Relaxed structures: AgRu

Films of AgRu with (11-20) faces were cut to different thicknesses. Each has the bulk's composition, and bare surfaces. Indices refer to the conventional cell of the ordered crystal (R-3m). On the cubic axes of the simpler crystal in which Ag and Ru aren't told apart, (11-20) is of the type {110}. The in-plane lattice was held at the bulk's, and all atoms relaxed.

AgRu (R-3m), relaxed in r2SCAN (VASP):
{"group": "R-3m", "cell": {"a": 2.724, "c": 14.223}, "sites": [["Ag", "3a", 0, 0, 0], ["Ru", "3b", 0, 0, 0.5]]}

The (11-20) surface of AgRu (R-3m), 5.4 Å film, relaxed in r2SCAN (VASP):
8
Lattice="4.995 0.0191 0 -1.5027 4.4725 0 0 0 17.0664" pbc="T T F"
Ag -0.751 2.236 6.357
Ru 2.497 0.01 6.908
Ru 1.746 2.246 7.654
Ag 0 0 7.815
Ag -0.751 2.236 9.252
Ru 2.497 0.01 9.413
Ru 1.746 2.246 10.159
Ag 0 0 10.709

The (11-20) surface of AgRu (R-3m), 5.4 Å film, relaxed in PBEsol (Quantum ESPRESSO):
8
Lattice="4.921 0.0026 0 -1.4952 4.4501 0 0 0 17.0664" pbc="T T F"
Ag -0.748 2.225 6.369
Ru 2.46 0.001 6.899
Ru 1.713 2.226 7.667
Ag 0 0 7.833
Ag -0.748 2.225 9.233
Ru 2.46 0.001 9.4
Ru 1.713 2.226 10.167
Ag 0 0 10.698

The (11-20) surface of AgRu (R-3m), 6.8 Å film, relaxed in r2SCAN (VASP):
10
Lattice="4.995 0.0191 0 -1.5027 4.4725 0 0 0 18.4219" pbc="T T F"
Ag -0.751 2.236 6.324
Ru 2.497 0.01 6.814
Ag 0 0 7.756
Ru 1.746 2.246 7.788
Ru 2.497 0.01 9.211
Ag -0.751 2.236 9.211
Ru 1.746 2.246 10.634
Ag 0 0 10.666
Ru 2.497 0.01 11.608
Ag -0.751 2.236 12.098

The (11-20) surface of AgRu (R-3m), 6.8 Å film, relaxed in PBEsol (Quantum ESPRESSO):
10
Lattice="4.921 0.0026 0 -1.4952 4.4501 0 0 0 18.4219" pbc="T T F"
Ag -0.748 2.225 6.355
Ru 2.46 0.001 6.814
Ag 0 0 7.776
Ru 1.713 2.226 7.802
Ru 2.46 0.001 9.211
Ag -0.748 2.225 9.211
Ag 0 0 10.646
Ru 1.713 2.226 10.62
Ru 2.46 0.001 11.608
Ag -0.748 2.225 12.067

The (11-20) surface of AgRu (R-3m), 8.1 Å film, relaxed in r2SCAN (VASP):
12
Lattice="4.995 0.0191 0 -1.5027 4.4725 0 0 0 19.7773" pbc="T T F"
Ag -0.751 2.236 6.316
Ru 2.497 0.01 6.839
Ag 0 0 7.728
Ru 1.746 2.246 7.795
Ag -0.751 2.236 9.171
Ru 2.497 0.01 9.264
Ru 1.746 2.246 10.513
Ag 0 0 10.606
Ru 2.497 0.01 11.983
Ag -0.751 2.236 12.05
Ru 1.746 2.246 12.938
Ag 0 0 13.462

The (11-20) surface of AgRu (R-3m), 8.1 Å film, relaxed in PBEsol (Quantum ESPRESSO):
12
Lattice="4.921 0.0026 0 -1.4952 4.4501 0 0 0 19.7773" pbc="T T F"
Ag -0.748 2.225 6.349
Ru 2.46 0.001 6.842
Ag 0 0 7.754
Ru 1.713 2.226 7.815
Ag -0.748 2.225 9.179
Ru 2.46 0.001 9.252
Ru 1.713 2.226 10.525
Ag 0 0 10.598
Ru 2.46 0.001 11.963
Ag -0.748 2.225 12.023
Ru 1.713 2.226 12.936
Ag 0 0 13.428

The (11-20) surface of AgRu (R-3m), 9.5 Å film, relaxed in r2SCAN (VASP):
14
Lattice="4.995 0.0191 0 -1.5027 4.4725 0 0 0 21.1328" pbc="T T F"
Ag -0.751 2.236 6.303
Ru 2.497 0.01 6.817
Ag 0 0 7.711
Ru 1.746 2.246 7.817
Ag -0.751 2.236 9.15
Ru 2.497 0.01 9.278
Ag 0 0 10.566
Ru 1.746 2.246 10.566
Ru 2.497 0.01 11.855
Ag -0.751 2.236 11.983
Ru 1.746 2.246 13.315
Ag 0 0 13.422
Ru 2.497 0.01 14.315
Ag -0.751 2.236 14.83

The (11-20) surface of AgRu (R-3m), 9.5 Å film, relaxed in PBEsol (Quantum ESPRESSO):
14
Lattice="4.921 0.0026 0 -1.4952 4.4501 0 0 0 21.1328" pbc="T T F"
Ag -0.748 2.225 6.344
Ru 2.46 0.001 6.816
Ag 0 0 7.743
Ru 1.713 2.226 7.84
Ag -0.748 2.225 9.166
Ru 2.46 0.001 9.262
Ag 0 0 10.566
Ru 1.713 2.226 10.566
Ru 2.46 0.001 11.871
Ag -0.748 2.225 11.967
Ru 1.713 2.226 13.293
Ag 0 0 13.39
Ru 2.46 0.001 14.317
Ag -0.748 2.225 14.789
